Relaxed structures: In6WO12

Biaxial strain was applied to In6WO12 in the (0001) plane. Positive strain is tensile. The atoms and the rest of the lattice relaxed, so that the only stress is the imposed one.

In6WO12 (R-3), relaxed in r2SCAN+D3(BJ)-ATM:
{"group": "R-3", "cell": {"a": 9.498, "c": 8.935}, "sites": [["In", "18f", 0.0333, 0.2494, 0.6442], ["O", "18f", 0.0175, 0.1771, 0.8812], ["O", "18f", 0.0195, 0.2186, 0.3945], ["W", "3a", 0, 0, 0]]}

In6WO12 (R-3), -3% biaxial strain in the (0001) plane, relaxed in r2SCAN:
{"group": "R-3", "cell": {"a": 9.232, "c": 9.211}, "sites": [["In", "18f", 0.0356, 0.2515, 0.6463], ["O", "18f", 0.0221, 0.2187, 0.3973], ["O", "18f", 0.0258, 0.1832, 0.8828], ["W", "3a", 0, 0, 0]]}

In6WO12 (R-3), -3% biaxial strain in the (0001) plane, relaxed in PBEsol:
{"group": "R-3", "cell": {"a": 9.233, "c": 9.214}, "sites": [["In", "18f", 0.0361, 0.252, 0.6464], ["O", "18f", 0.0224, 0.2189, 0.3978], ["O", "18f", 0.026, 0.1833, 0.8826], ["W", "3a", 0, 0, 0]]}

In6WO12 (R-3), -1.5% biaxial strain in the (0001) plane, relaxed in r2SCAN:
{"group": "R-3", "cell": {"a": 9.375, "c": 9.073}, "sites": [["In", "18f", 0.0343, 0.2504, 0.6451], ["O", "18f", 0.0207, 0.2185, 0.3957], ["O", "18f", 0.0213, 0.1799, 0.882], ["W", "3a", 0, 0, 0]]}

In6WO12 (R-3), -1.5% biaxial strain in the (0001) plane, relaxed in PBEsol:
{"group": "R-3", "cell": {"a": 9.376, "c": 9.074}, "sites": [["In", "18f", 0.0347, 0.2508, 0.6451], ["O", "18f", 0.0209, 0.2188, 0.3961], ["O", "18f", 0.0212, 0.18, 0.8818], ["W", "3a", 0, 0, 0]]}

In6WO12 (R-3), +1.5% biaxial strain in the (0001) plane, relaxed in r2SCAN:
{"group": "R-3", "cell": {"a": 9.661, "c": 8.837}, "sites": [["In", "18f", 0.032, 0.2482, 0.6436], ["O", "18f", 0.0125, 0.1732, 0.8806], ["O", "18f", 0.0178, 0.2189, 0.3936], ["W", "3a", 0, 0, 0]]}

In6WO12 (R-3), +1.5% biaxial strain in the (0001) plane, relaxed in PBEsol:
{"group": "R-3", "cell": {"a": 9.662, "c": 8.834}, "sites": [["In", "18f", 0.0323, 0.2486, 0.6435], ["O", "18f", 0.0119, 0.1729, 0.8804], ["O", "18f", 0.0179, 0.219, 0.3937], ["W", "3a", 0, 0, 0]]}

In6WO12 (R-3), +3% biaxial strain in the (0001) plane, relaxed in r2SCAN:
{"group": "R-3", "cell": {"a": 9.803, "c": 8.733}, "sites": [["In", "18f", 0.0313, 0.2475, 0.6433], ["O", "18f", 0.0091, 0.17, 0.8799], ["O", "18f", 0.0162, 0.2195, 0.393], ["W", "3a", 0, 0, 0]]}

In6WO12 (R-3), +3% biaxial strain in the (0001) plane, relaxed in r2SCAN+D3(BJ)-ATM:
{"group": "R-3", "cell": {"a": 9.783, "c": 8.719}, "sites": [["In", "18f", 0.0315, 0.2477, 0.6432], ["O", "18f", 0.0097, 0.1706, 0.88], ["O", "18f", 0.0165, 0.2194, 0.3929], ["W", "3a", 0, 0, 0]]}

In6WO12 (R-3), +3% biaxial strain in the (0001) plane, other dimensions held, relaxed in r2SCAN:
{"group": "R-3", "cell": {"a": 9.803, "c": 8.95}, "sites": [["In", "18f", 0.0308, 0.2468, 0.6439], ["O", "18f", 0.0079, 0.1693, 0.8807], ["O", "18f", 0.0164, 0.2195, 0.3946], ["W", "3a", 0, 0, 0]]}

In6WO12 (R-3), +3% biaxial strain in the (0001) plane, other dimensions held, relaxed in PBEsol:
{"group": "R-3", "cell": {"a": 9.805, "c": 8.949}, "sites": [["In", "18f", 0.031, 0.2472, 0.6438], ["O", "18f", 0.007, 0.1688, 0.8805], ["O", "18f", 0.0165, 0.2195, 0.3947], ["W", "3a", 0, 0, 0]]}
